Relaxed structures: V3Mo

Films of V3Mo were cut with (010) or (100) faces. Each has the bulk's composition, and bare surfaces. Indices refer to the conventional cell of the ordered crystal (Immm). On the cubic axes of the simpler crystal in which V and Mo aren't told apart, (010) is of the type {110} and (100) is of the type {100}. The in-plane lattice was held at the bulk's, and all atoms relaxed.

V3Mo (Immm), relaxed in r2SCAN:
{"group": "Immm", "cell": {"a": 3.028, "b": 4.283, "c": 8.523}, "sites": [["Mo", "2c", 0, 0, 0.5], ["V", "2a", 0, 0, 0], ["V", "4j", 0, 0.5, 0.2447]]}

V3Mo (Immm), relaxed in r2SCAN+rVV10:
{"group": "Immm", "cell": {"a": 3.021, "b": 4.273, "c": 8.498}, "sites": [["Mo", "2c", 0, 0, 0.5], ["V", "2a", 0, 0, 0], ["V", "4j", 0, 0.5, 0.2449]]}

The (010) surface of V3Mo (Immm), 12.8 Å film, relaxed in r2SCAN:
24
Lattice="8.523 0 0 0 3.0279 0 0 0 23.6351" pbc="T T F"
Mo 0 1.514 6.482
V 2.03 0 6.594
V 6.493 0 6.594
V 4.262 1.514 6.603
V 0 0 8.65
Mo 4.262 0 8.595
V 2.11 1.514 8.601
V 6.413 1.514 8.601
V 4.262 1.514 10.735
V 2.079 0 10.753
V 6.444 0 10.753
Mo 0 1.514 10.791
Mo 4.262 0 12.844
V 0 0 12.9
V 2.183 1.514 12.882
V 6.34 1.514 12.882
V 2.151 0 15.034
V 6.372 0 15.034
Mo 0 1.514 15.04
V 4.262 1.514 14.985
V 0 0 17.032
V 2.232 1.514 17.041
V 6.291 1.514 17.041
Mo 4.262 0 17.153

The (010) surface of V3Mo (Immm), 12.8 Å film, relaxed in PBEsol:
24
Lattice="8.4535 0 0 0 3.0043 0 0 0 23.6351" pbc="T T F"
Mo 0 1.502 6.512
V 2.035 0 6.615
V 6.418 0 6.615
V 4.227 1.502 6.613
Mo 4.227 0 8.616
V 2.092 1.502 8.618
V 6.361 1.502 8.618
V 0 0 8.656
V 4.227 1.502 10.742
V 2.074 0 10.759
V 6.379 0 10.759
Mo 0 1.502 10.79
Mo 4.227 0 12.845
V 0 0 12.894
V 2.152 1.502 12.876
V 6.301 1.502 12.876
V 2.134 0 15.017
V 6.319 0 15.017
Mo 0 1.502 15.019
V 4.227 1.502 14.979
V 0 0 17.023
V 2.191 1.502 17.02
V 6.262 1.502 17.02
Mo 4.227 0 17.123

The (010) surface of V3Mo (Immm), 12.8 Å film, relaxed in r2SCAN+rVV10:
24
Lattice="8.4979 0 0 0 3.021 0 0 0 23.6351" pbc="T T F"
Mo 0 1.511 6.486
V 2.031 0 6.594
V 6.467 0 6.594
V 4.249 1.511 6.6
Mo 4.249 0 8.602
V 2.106 1.511 8.605
V 6.392 1.511 8.605
V 0 0 8.651
V 4.249 1.511 10.736
V 2.076 0 10.753
V 6.422 0 10.753
Mo 0 1.511 10.789
Mo 4.249 0 12.846
V 0 0 12.899
V 2.173 1.511 12.882
V 6.325 1.511 12.882
V 2.143 0 15.03
V 6.355 0 15.03
Mo 0 1.511 15.033
V 4.249 1.511 14.985
V 0 0 17.035
V 2.218 1.511 17.041
V 6.28 1.511 17.041
Mo 4.249 0 17.149

The (100) surface of V3Mo (Immm), 9.0 Å film, relaxed in r2SCAN:
24
Lattice="8.523 0 0 0 4.2824 0 0 0 20.511" pbc="T T F"
Mo 0 2.141 6.522
V 4.262 2.141 6.628
V 1.861 0 6.652
V 6.663 0 6.652
Mo 4.262 0 7.868
V 2.087 2.141 7.985
V 6.436 2.141 7.985
V 0 0 8.119
V 4.262 2.141 9.396
V 2.152 0 9.471
V 6.371 0 9.471
Mo 0 2.141 9.568
Mo 4.262 0 10.943
V 2.109 2.141 11.04
V 6.414 2.141 11.04
V 0 0 11.115
V 4.262 2.141 12.392
V 2.175 0 12.526
V 6.348 0 12.526
Mo 0 2.141 12.643
V 0 0 13.883
V 2.401 2.141 13.859
V 6.122 2.141 13.859
Mo 4.262 0 13.989

The (100) surface of V3Mo (Immm), 9.0 Å film, relaxed in PBEsol:
24
Lattice="8.4535 0 0 0 4.2557 0 0 0 20.511" pbc="T T F"
Mo 0 2.128 6.548
V 4.227 2.128 6.646
V 1.853 0 6.669
V 6.601 0 6.669
Mo 4.227 0 7.89
V 2.077 2.128 8.002
V 6.377 2.128 8.002
V 0 0 8.13
V 4.227 2.128 9.407
V 2.129 0 9.474
V 6.325 0 9.474
Mo 0 2.128 9.568
Mo 4.227 0 10.943
V 2.098 2.128 11.037
V 6.355 2.128 11.037
V 0 0 11.104
V 4.227 2.128 12.381
V 2.15 0 12.509
V 6.303 0 12.509
Mo 0 2.128 12.621
V 2.374 2.128 13.842
V 6.079 2.128 13.842
V 0 0 13.865
Mo 4.227 0 13.963

The (100) surface of V3Mo (Immm), 9.0 Å film, relaxed in r2SCAN+rVV10:
24
Lattice="8.4979 0 0 0 4.2734 0 0 0 20.511" pbc="T T F"
Mo 0 2.137 6.52
V 4.249 2.137 6.627
V 1.856 0 6.651
V 6.642 0 6.651
Mo 4.249 0 7.874
V 2.081 2.137 7.99
V 6.417 2.137 7.99
V 0 0 8.12
V 4.249 2.137 9.399
V 2.145 0 9.473
V 6.353 0 9.473
Mo 0 2.137 9.566
Mo 4.249 0 10.945
V 2.104 2.137 11.038
V 6.394 2.137 11.038
V 0 0 11.112
V 4.249 2.137 12.391
V 2.168 0 12.521
V 6.33 0 12.521
Mo 0 2.137 12.637
V 0 0 13.884
V 2.393 2.137 13.861
V 6.105 2.137 13.861
Mo 4.249 0 13.991
